Relaxed structures from a DFT study of interstitial P in GaSb (F-43m)

They can include metastable forms and reference structures, such as a clean host or a free molecule. Learned potentials proposed many of the starting structures, and made any amorphous part.

A periodic cell (Ga27PSb27, charge -1), relaxed in HSE06:
55
Lattice="9.157 0 -9.157 0 9.157 -9.157 9.157 9.157 0" pbc="T T T"
Ga 15.246 15.204 -18.233
Sb 16.867 16.803 -16.951
Sb 13.657 13.702 -16.773
Sb 9.98 10.191 -15.986
Ga 9.139 6.162 -15.282
Ga 6.237 9.137 -15.336
Ga 15.236 12.215 -15.257
Ga 12.169 9.123 -15.01
Sb 7.713 10.691 -13.774
Sb 16.767 13.772 -13.764
Sb 13.815 16.833 -13.785
Sb 13.767 10.706 -13.658
Sb 10.738 13.818 -13.663
Sb 10.693 7.493 -13.581
Ga 6.14 12.125 -12.282
Ga 6.108 6.124 -12.204
Ga 9.168 9.137 -12.189
Ga 12.225 12.225 -12.15
Ga 18.277 12.239 -12.229
Ga 12.233 18.277 -12.249
Ga 15.284 9.13 -12.148
Sb 4.564 10.722 -10.774
Sb 10.681 16.679 -10.815
Sb 10.588 4.62 -10.653
Sb 7.582 7.693 -10.661
Sb 10.679 10.688 -10.659
Sb 16.788 10.731 -10.657
Sb 7.562 13.698 -10.689
Sb 13.749 7.607 -10.624
Sb 13.757 13.769 -10.638
Ga 12.142 3.126 -9.222
Ga 6.02 9.226 -9.169
Ga 9.144 12.232 -9.155
Ga 6.114 3.071 -9.104
Ga 3.022 6.12 -9.144
Ga 9.115 6.194 -9.137
Ga 12.232 9.181 -9.132
P 2.454 10.145 -8.857
Sb 7.568 4.698 -7.609
Sb 10.679 7.677 -7.603
Sb 4.441 7.759 -7.621
Sb 7.602 10.7 -7.638
Sb 13.759 10.691 -7.584
Sb 10.671 13.742 -7.612
Ga 3.05 3.071 -6.079
Ga 9.164 3.318 -6.06
Ga 5.971 6.202 -6.136
Ga 12.231 6.158 -6.083
Ga 9.129 9.194 -6.084
Sb 4.593 4.581 -4.552
Sb 7.597 7.632 -4.589
Sb 10.678 10.698 -4.558
Ga 9.067 6.054 -3.063
Ga 3.08 6.023 -2.945
Ga 0.232 0.114 -0.215

A periodic cell (Ga27PSb27, charge -2, net moment 1 μB), relaxed in HSE06:
55
Lattice="9.157 0 -9.157 0 9.157 -9.157 9.157 9.157 0" pbc="T T T"
Sb 10.703 10.724 -16.753
Sb 13.815 13.743 -16.803
Sb 16.823 16.888 -16.807
Ga 9.106 12.151 -15.248
Ga 12.316 15.21 -15.242
Ga 15.185 18.11 -15.198
Sb 10.679 7.56 -13.791
Sb 7.592 10.591 -13.773
Sb 13.778 10.595 -13.786
Sb 10.727 13.629 -13.808
Sb 16.805 13.748 -13.82
Sb 13.589 16.809 -13.584
Ga 15.246 15.211 -12.316
Ga 9.17 9.105 -12.245
Ga 12.248 12.118 -12.25
Ga 6.146 12.161 -12.228
Ga 9.475 15.358 -12.235
P 11.746 16.352 -11.721
Sb 7.697 13.727 -10.782
Sb 10.712 4.514 -10.705
Sb 7.623 7.57 -10.733
Sb 13.797 7.562 -10.677
Sb 10.703 10.623 -10.703
Sb 4.582 10.695 -10.7
Sb 16.741 10.753 -10.723
Sb 13.802 13.635 -10.734
Sb 9.655 16.331 -9.647
Ga 12.235 15.338 -9.454
Ga 9.202 6.086 -9.198
Ga 6.122 9.142 -9.203
Ga 12.248 9.106 -9.171
Ga 9.203 12.219 -9.19
Ga 3.139 12.223 -9.096
Ga 15.244 12.164 -9.111
Ga 6.235 15.232 -9.129
Sb 7.66 4.561 -7.659
Sb 4.582 7.585 -7.719
Sb 7.679 10.65 -7.682
Sb 10.803 13.722 -7.691
Sb 10.736 7.572 -7.622
Sb 13.772 10.597 -7.597
Ga 3.056 9.089 -6.162
Ga 9.144 15.226 -6.235
Ga 6.13 6.072 -6.122
Ga 9.204 9.146 -6.125
Ga 6.142 12.154 -6.141
Ga 12.229 12.152 -6.14
Sb 4.6 4.536 -4.598
Sb 7.724 7.593 -4.577
Sb 10.695 10.7 -4.583
Ga 3.074 6.072 -3.068
Ga 6.16 9.095 -3.059
Ga 9.106 12.239 -3.142
Ga 2.385 0.351 -2.396
Ga 0.65 0.604 -0.685

A periodic cell (Ga27PSb27, charge -3), relaxed in HSE06:
55
Lattice="9.157 0 -9.157 0 9.157 -9.157 9.157 9.157 0" pbc="T T T"
Sb 10.706 10.733 -16.76
Sb 13.805 13.737 -16.793
Sb 16.807 16.827 -16.797
Ga 9.141 12.17 -15.229
Ga 12.31 15.206 -15.224
Ga 15.21 18.133 -15.22
Sb 10.672 7.54 -13.799
Sb 7.604 10.599 -13.772
Sb 13.766 10.595 -13.776
Sb 10.701 13.679 -13.755
Sb 16.807 13.731 -13.802
Sb 13.627 16.811 -13.609
Ga 15.24 15.198 -12.308
Ga 9.176 9.096 -12.249
Ga 6.144 12.149 -12.211
Ga 12.243 12.137 -12.248
Ga 9.477 15.431 -12.131
P 11.803 16.407 -11.782
Sb 7.69 13.706 -10.813
Sb 10.716 4.494 -10.705
Sb 13.793 7.542 -10.673
Sb 7.629 7.56 -10.732
Sb 10.696 10.629 -10.704
Sb 4.602 10.673 -10.705
Sb 16.746 10.739 -10.715
Sb 13.762 13.674 -10.71
Sb 9.648 16.404 -9.622
Ga 12.169 15.451 -9.494
Ga 9.203 6.068 -9.194
Ga 6.125 9.127 -9.191
Ga 12.242 9.101 -9.18
Ga 9.184 12.228 -9.188
Ga 3.159 12.205 -9.098
Ga 15.23 12.174 -9.139
Ga 6.237 15.186 -9.141
Sb 7.656 4.544 -7.654
Sb 4.572 7.578 -7.711
Sb 7.678 10.646 -7.677
Sb 10.816 13.719 -7.718
Sb 10.736 7.564 -7.621
Sb 13.768 10.601 -7.609
Ga 3.046 9.09 -6.162
Ga 12.202 12.152 -6.162
Ga 9.148 15.177 -6.241
Ga 6.13 6.072 -6.118
Ga 9.193 9.13 -6.117
Ga 6.138 12.148 -6.132
Sb 4.599 4.514 -4.609
Sb 7.719 7.581 -4.559
Sb 10.708 10.683 -4.601
Ga 3.075 6.056 -3.076
Ga 6.152 9.091 -3.053
Ga 9.112 12.206 -3.143
Ga 2.408 0.378 -2.411
Ga 0.698 0.628 -0.722

A periodic cell (Ga27PSb27, net moment 1 μB), relaxed in HSE06:
55
Lattice="9.157 0 -9.157 0 9.157 -9.157 9.157 9.157 0" pbc="T T T"
Ga 15.232 15.217 -18.286
Sb 13.674 13.712 -16.783
Sb 16.788 16.758 -16.839
Sb 10.032 10.264 -16.02
Ga 9.154 6.121 -15.254
Ga 6.163 9.165 -15.291
Ga 15.234 12.209 -15.27
Ga 12.216 9.048 -15.047
Sb 7.687 10.701 -13.756
Sb 16.759 13.749 -13.754
Sb 13.771 16.818 -13.765
Sb 13.732 10.713 -13.688
Sb 10.721 13.821 -13.675
Sb 10.686 7.51 -13.595
Ga 6.167 12.19 -12.275
Ga 6.102 6.122 -12.213
Ga 15.264 9.148 -12.175
Ga 9.169 9.155 -12.191
Ga 12.198 12.226 -12.168
Ga 18.287 12.223 -12.229
Sb 4.632 10.731 -10.79
Sb 10.594 4.614 -10.672
Sb 7.592 7.681 -10.682
Sb 10.675 10.694 -10.661
Sb 16.78 10.724 -10.662
Sb 7.606 13.734 -10.687
Sb 13.729 13.775 -10.667
Sb 10.692 16.761 -10.738
Sb 13.735 7.625 -10.648
Ga 6.061 9.218 -9.172
Ga 9.147 12.231 -9.151
Ga 6.082 3.072 -9.14
Ga 3.026 6.117 -9.136
Ga 9.125 6.186 -9.149
Ga 12.217 9.176 -9.14
P 2.459 10.172 -8.802
Sb 7.546 4.695 -7.657
Sb 4.506 7.715 -7.638
Sb 10.675 7.669 -7.615
Sb 7.616 10.702 -7.634
Sb 13.742 10.697 -7.606
Sb 10.675 13.739 -7.613
Ga 3.055 3.069 -6.085
Ga 12.217 6.145 -6.104
Ga 6.011 6.182 -6.115
Ga 9.138 9.187 -6.092
Ga 9.066 3.343 -6.034
Sb 4.589 4.587 -4.561
Sb 7.606 7.646 -4.584
Sb 10.68 10.7 -4.571
Ga 3.074 0.003 -3.077
Ga 3.074 6.032 -2.965
Ga 9.11 6.119 -3.038
Ga 3.06 3.144 -0.143
Ga 9.194 9.162 -0.08

A periodic cell (Ga27PSb27, charge +1), relaxed in DD-RSH-CAM:
55
Lattice="9.157 0 -9.157 0 9.157 -9.157 9.157 9.157 0" pbc="T T T"
Ga 18.298 18.292 -18.303
Sb 10.656 10.655 -16.768
Sb 13.712 13.707 -16.794
Sb 16.742 16.76 -16.823
Ga 15.249 18.253 -15.257
Ga 12.188 9.191 -15.209
Ga 9.174 12.18 -15.213
Sb 10.712 7.354 -13.836
Sb 13.683 16.762 -13.763
Sb 7.622 10.646 -13.734
Sb 13.722 10.691 -13.685
Sb 16.767 13.643 -13.735
Sb 10.67 13.764 -13.735
Ga 15.18 15.165 -12.317
Ga 15.253 9.144 -12.189
Ga 6.147 12.174 -12.175
Ga 12.296 12.36 -12.217
Ga 12.201 18.293 -12.206
Ga 9.336 9.711 -12.021
P 9.863 7.566 -11.482
Sb 10.694 4.499 -10.66
Sb 13.681 7.626 -10.72
Sb 4.59 10.649 -10.694
Sb 16.77 10.666 -10.659
Sb 7.617 13.765 -10.677
Sb 10.675 16.79 -10.671
Sb 7.51 7.345 -10.64
Sb 13.774 13.783 -10.606
Sb 10.88 11.031 -10.472
Ga 15.189 6.093 -9.185
Ga 12.178 9.134 -9.166
Ga 6.146 9.18 -9.161
Ga 9.154 5.94 -9.06
Ga 3.057 6.156 -9.127
Ga 3.061 12.135 -9.141
Ga 15.256 12.174 -9.121
Ga 9.132 12.355 -9.053
Sb 10.625 7.627 -7.662
Sb 4.589 7.677 -7.602
Sb 13.722 10.641 -7.62
Sb 7.661 10.689 -7.627
Sb 10.735 13.782 -7.569
Sb 7.595 4.508 -7.536
Ga 12.165 6.095 -6.16
Ga 9.031 15.17 -6.16
Ga 3.066 3.021 -6.086
Ga 6.107 6.115 -6.087
Ga 9.154 9.146 -6.089
Ga 6.07 12.16 -6.122
Sb 4.664 4.503 -4.596
Sb 7.622 7.642 -4.564
Sb 10.685 10.668 -4.573
Ga 3.135 5.941 -3.047
Ga 9.149 6.12 -3.044
Ga 9.156 12.16 -3.028

A periodic cell (Ga27PSb27, net moment 1 μB), relaxed in DD-RSH-CAM:
55
Lattice="9.157 0 -9.157 0 9.157 -9.157 9.157 9.157 0" pbc="T T T"
Ga 15.266 15.233 -18.272
Sb 16.853 16.805 -16.865
Sb 13.682 13.714 -16.792
Sb 9.995 10.225 -15.956
Ga 9.171 6.14 -15.258
Ga 6.194 9.169 -15.301
Ga 15.241 12.216 -15.272
Ga 12.232 9.047 -15.033
Sb 16.764 13.766 -13.767
Sb 13.788 16.823 -13.783
Sb 7.688 10.704 -13.736
Sb 13.751 10.717 -13.684
Sb 10.739 13.812 -13.683
Sb 10.709 7.494 -13.575
Ga 6.102 6.125 -12.217
Ga 9.178 9.146 -12.188
Ga 15.275 9.138 -12.173
Ga 6.141 12.167 -12.249
Ga 12.206 12.218 -12.162
Ga 18.281 12.23 -12.244
Sb 4.584 10.719 -10.765
Sb 10.695 16.718 -10.778
Sb 10.579 4.606 -10.662
Sb 7.582 7.688 -10.682
Sb 10.678 10.691 -10.654
Sb 16.783 10.732 -10.671
Sb 7.599 13.722 -10.685
Sb 13.737 13.774 -10.669
Sb 13.75 7.623 -10.638
Ga 12.166 3.126 -9.252
Ga 9.119 6.197 -9.151
Ga 6.049 9.219 -9.169
Ga 6.083 3.068 -9.139
Ga 3.028 6.114 -9.14
Ga 12.227 9.175 -9.136
Ga 9.148 12.232 -9.148
P 2.441 10.125 -8.761
Sb 7.541 4.7 -7.662
Sb 4.504 7.708 -7.636
Sb 10.677 7.671 -7.616
Sb 7.612 10.7 -7.638
Sb 13.749 10.695 -7.598
Sb 10.68 13.739 -7.612
Ga 3.053 3.066 -6.082
Ga 12.227 6.147 -6.112
Ga 6.002 6.173 -6.116
Ga 9.137 9.187 -6.095
Ga 9.064 3.35 -6.04
Sb 4.593 4.574 -4.554
Sb 7.604 7.639 -4.596
Sb 10.678 10.695 -4.569
Ga 9.093 6.089 -3.063
Ga 12.23 9.139 -3.092
Ga 3.094 6.009 -2.938
Ga 0.126 0.064 -0.139

A periodic cell (Ga27PSb27, charge -1), relaxed in DD-RSH-CAM:
55
Lattice="9.157 0 -9.157 0 9.157 -9.157 9.157 9.157 0" pbc="T T T"
Ga 15.241 15.199 -18.228
Sb 16.872 16.807 -16.969
Sb 13.65 13.699 -16.766
Sb 9.971 10.191 -15.989
Ga 9.137 6.171 -15.288
Ga 6.248 9.136 -15.342
Ga 15.239 12.215 -15.259
Ga 12.169 9.127 -15.012
Sb 7.721 10.694 -13.78
Sb 16.769 13.776 -13.77
Sb 13.824 16.839 -13.787
Sb 13.772 10.707 -13.659
Sb 10.746 13.821 -13.658
Sb 10.698 7.486 -13.58
Ga 6.141 12.122 -12.285
Ga 6.107 6.123 -12.204
Ga 9.169 9.135 -12.193
Ga 18.273 12.238 -12.231
Ga 12.233 18.273 -12.247
Ga 15.286 9.13 -12.147
Ga 12.228 12.223 -12.147
Sb 4.558 10.726 -10.772
Sb 10.68 16.669 -10.819
Sb 7.578 7.697 -10.662
Sb 10.677 10.686 -10.66
Sb 16.788 10.73 -10.653
Sb 7.554 13.695 -10.686
Sb 10.579 4.615 -10.648
Sb 13.752 7.607 -10.622
Sb 13.758 13.769 -10.634
Ga 12.132 3.12 -9.208
Ga 6.016 9.229 -9.169
Ga 9.144 12.234 -9.156
Ga 6.113 3.068 -9.1
Ga 3.021 6.12 -9.142
Ga 9.114 6.201 -9.137
Ga 12.234 9.182 -9.132
P 2.465 10.127 -8.851
Sb 7.564 4.704 -7.613
Sb 10.68 7.679 -7.603
Sb 4.44 7.761 -7.622
Sb 7.604 10.699 -7.641
Sb 13.759 10.689 -7.578
Sb 10.67 13.743 -7.609
Ga 3.05 3.072 -6.077
Ga 9.168 3.331 -6.065
Ga 5.967 6.204 -6.138
Ga 12.233 6.165 -6.08
Ga 9.13 9.195 -6.083
Sb 4.596 4.582 -4.552
Sb 7.595 7.631 -4.594
Sb 10.68 10.697 -4.554
Ga 9.058 6.049 -3.065
Ga 3.083 6.016 -2.937
Ga 0.236 0.112 -0.216

A periodic cell (Ga27PSb27, charge -2, net moment 1 μB), relaxed in DD-RSH-CAM:
55
Lattice="9.157 0 -9.157 0 9.157 -9.157 9.157 9.157 0" pbc="T T T"
Sb 13.83 13.751 -16.802
Sb 16.825 16.909 -16.807
Sb 10.71 10.724 -16.742
Ga 9.102 12.153 -15.25
Ga 12.319 15.212 -15.24
Ga 15.176 18.114 -15.19
Sb 10.68 7.556 -13.781
Sb 7.586 10.599 -13.772
Sb 13.774 10.589 -13.782
Sb 10.728 13.625 -13.812
Sb 16.803 13.757 -13.834
Sb 13.578 16.821 -13.574
Ga 15.243 15.214 -12.319
Ga 9.167 9.108 -12.247
Ga 12.247 12.116 -12.25
Ga 6.139 12.161 -12.224
Ga 9.479 15.356 -12.24
P 11.75 16.33 -11.725
Sb 7.705 13.729 -10.793
Sb 10.71 4.509 -10.703
Sb 7.626 7.566 -10.736
Sb 13.788 7.56 -10.676
Sb 10.704 10.619 -10.705
Sb 4.58 10.686 -10.695
Sb 16.727 10.755 -10.731
Sb 13.805 13.631 -10.736
Sb 9.657 16.325 -9.649
Ga 12.238 15.336 -9.455
Ga 9.202 6.084 -9.197
Ga 6.129 9.139 -9.203
Ga 12.248 9.109 -9.167
Ga 9.207 12.22 -9.194
Ga 3.142 12.226 -9.093
Ga 15.243 12.167 -9.106
Ga 6.246 15.24 -9.136
Sb 7.656 4.564 -7.655
Sb 4.578 7.587 -7.723
Sb 7.68 10.657 -7.685
Sb 10.812 13.723 -7.696
Sb 10.739 7.568 -7.623
Sb 13.771 10.604 -7.592
Ga 3.055 9.08 -6.156
Ga 9.151 15.234 -6.244
Ga 6.131 6.085 -6.122
Ga 9.202 9.144 -6.133
Ga 6.139 12.148 -6.138
Ga 12.227 12.151 -6.133
Sb 4.608 4.537 -4.606
Sb 7.73 7.594 -4.574
Sb 10.689 10.691 -4.581
Ga 3.076 6.062 -3.068
Ga 6.155 9.086 -3.059
Ga 9.102 12.243 -3.145
Ga 2.388 0.33 -2.398
Ga 0.637 0.614 -0.673

A periodic cell (Ga27PSb27, charge -3), relaxed in DD-RSH-CAM:
55
Lattice="9.157 0 -9.157 0 9.157 -9.157 9.157 9.157 0" pbc="T T T"
Sb 13.808 13.742 -16.796
Sb 16.814 16.858 -16.803
Sb 10.699 10.729 -16.747
Ga 9.133 12.172 -15.225
Ga 12.315 15.211 -15.217
Ga 15.205 18.138 -15.217
Sb 10.667 7.534 -13.801
Sb 7.603 10.595 -13.771
Sb 13.764 10.591 -13.776
Sb 10.699 13.679 -13.758
Sb 16.811 13.735 -13.805
Sb 13.619 16.834 -13.599
Ga 15.234 15.202 -12.313
Ga 9.176 9.094 -12.248
Ga 12.242 12.139 -12.248
Ga 6.146 12.151 -12.216
Ga 9.479 15.428 -12.13
P 11.803 16.395 -11.783
Sb 7.695 13.714 -10.823
Sb 10.717 4.485 -10.705
Sb 13.795 7.537 -10.669
Sb 7.626 7.557 -10.734
Sb 10.694 10.63 -10.703
Sb 4.608 10.666 -10.714
Sb 16.731 10.737 -10.708
Sb 13.763 13.674 -10.709
Sb 9.644 16.4 -9.616
Ga 12.169 15.447 -9.495
Ga 9.206 6.069 -9.197
Ga 6.126 9.124 -9.189
Ga 12.241 9.099 -9.18
Ga 9.186 12.237 -9.19
Ga 3.16 12.194 -9.096
Ga 15.226 12.177 -9.13
Ga 6.251 15.193 -9.138
Sb 7.657 4.549 -7.654
Sb 4.57 7.572 -7.712
Sb 7.681 10.65 -7.68
Sb 10.827 13.727 -7.725
Sb 10.738 7.561 -7.618
Sb 13.767 10.597 -7.609
Ga 9.146 15.183 -6.256
Ga 3.045 9.084 -6.161
Ga 12.206 12.154 -6.165
Ga 6.131 6.075 -6.117
Ga 9.192 9.127 -6.118
Ga 6.137 12.148 -6.131
Sb 4.599 4.516 -4.61
Sb 7.722 7.574 -4.555
Sb 10.717 10.677 -4.608
Ga 3.073 6.055 -3.075
Ga 6.15 9.085 -3.054
Ga 9.111 12.196 -3.143
Ga 2.407 0.371 -2.411
Ga 0.69 0.634 -0.714

A periodic cell (Ga27PSb27, net moment 1 μB), relaxed in DD-RSH-CAM:
55
Lattice="9.157 0 -9.157 0 9.157 -9.157 9.157 9.157 0" pbc="T T T"
Ga 15.228 15.215 -18.283
Sb 13.668 13.708 -16.78
Sb 16.793 16.762 -16.846
Sb 10.028 10.265 -16.018
Ga 9.155 6.125 -15.255
Ga 6.169 9.166 -15.293
Ga 15.236 12.209 -15.272
Ga 12.216 9.051 -15.048
Sb 7.694 10.702 -13.762
Sb 16.759 13.751 -13.758
Sb 13.775 16.821 -13.766
Sb 13.735 10.715 -13.689
Sb 10.728 13.823 -13.672
Sb 10.691 7.504 -13.592
Ga 6.169 12.189 -12.277
Ga 6.102 6.123 -12.213
Ga 15.265 9.149 -12.176
Ga 9.171 9.154 -12.194
Ga 12.2 12.224 -12.166
Ga 18.285 12.222 -12.232
Sb 4.629 10.732 -10.788
Sb 10.584 4.611 -10.666
Sb 7.589 7.684 -10.684
Sb 10.674 10.693 -10.66
Sb 16.78 10.725 -10.662
Sb 7.603 13.733 -10.684
Sb 13.729 13.776 -10.667
Sb 10.692 16.755 -10.742
Sb 13.736 7.627 -10.648
Ga 6.059 9.22 -9.172
Ga 9.148 12.232 -9.15
Ga 6.079 3.069 -9.141
Ga 3.026 6.116 -9.135
Ga 9.123 6.193 -9.148
Ga 12.218 9.177 -9.141
P 2.466 10.152 -8.801
Sb 7.539 4.701 -7.664
Sb 4.505 7.717 -7.64
Sb 10.676 7.671 -7.614
Sb 7.617 10.701 -7.635
Sb 13.741 10.696 -7.604
Sb 10.675 13.739 -7.611
Ga 3.054 3.069 -6.084
Ga 12.218 6.148 -6.103
Ga 6.007 6.184 -6.117
Ga 9.139 9.188 -6.091
Ga 9.066 3.357 -6.039
Sb 4.59 4.586 -4.561
Sb 7.605 7.646 -4.587
Sb 10.681 10.698 -4.569
Ga 3.075 0.001 -3.075
Ga 3.077 6.024 -2.956
Ga 9.104 6.116 -3.039
Ga 3.048 3.137 -0.133
Ga 9.2 9.167 -0.084

A periodic cell (Ga27PSb27, net moment 1 μB), relaxed in HSE06:
55
Lattice="9.157 0 -9.157 0 9.157 -9.157 9.157 9.157 0" pbc="T T T"
Sb 10.687 10.684 -16.765
Sb 13.736 13.752 -16.768
Sb 16.792 16.805 -16.771
Ga 9.175 6.165 -15.216
Ga 6.111 9.157 -15.236
Ga 9.13 12.156 -15.229
Ga 15.267 12.286 -15.174
Sb 10.797 7.686 -13.796
Sb 7.618 10.663 -13.677
Sb 13.72 10.691 -13.746
Sb 10.645 13.73 -13.737
Sb 16.791 13.815 -13.668
Sb 13.688 16.816 -13.734
Ga 9.139 3.071 -12.179
Ga 15.243 9.174 -12.208
Ga 9.299 9.255 -12.235
Ga 12.12 12.137 -12.235
Ga 15.048 15.15 -12.217
P 8.802 7.129 -11.613
Sb 10.734 4.565 -10.692
Sb 13.725 7.645 -10.68
Sb 16.773 10.69 -10.677
Sb 4.514 10.776 -10.721
Sb 13.591 13.607 -10.687
Sb 7.617 13.772 -10.671
Sb 10.66 16.799 -10.674
Sb 10.671 10.712 -10.601
Sb 6.869 7.207 -10.028
Ga 6.1 3.068 -9.151
Ga 9.231 6.095 -9.175
Ga 12.196 15.263 -9.165
Ga 9.153 0.022 -9.144
Ga 12.19 3.071 -9.118
Ga 15.249 6.134 -9.137
Ga 12.23 9.172 -9.129
Ga 6.03 9.446 -9.08
Ga 9.152 12.284 -9.123
Sb 4.61 7.649 -7.685
Sb 7.682 4.541 -7.622
Sb 10.662 7.671 -7.626
Sb 13.749 10.701 -7.601
Sb 10.684 13.784 -7.591
Sb 7.652 10.792 -7.549
Ga 6.138 6.111 -6.159
Ga 3.122 9.142 -6.175
Ga 3.056 3.072 -6.094
Ga 12.174 6.094 -6.108
Ga 9.141 9.176 -6.08
Sb 4.612 4.609 -4.611
Sb 7.606 7.646 -4.582
Sb 10.666 10.722 -4.569
Ga 6.106 3.095 -3.055
Ga 3.076 6.111 -3.079
Ga 9.141 6.122 -3.058
Ga 12.171 9.174 -3.038
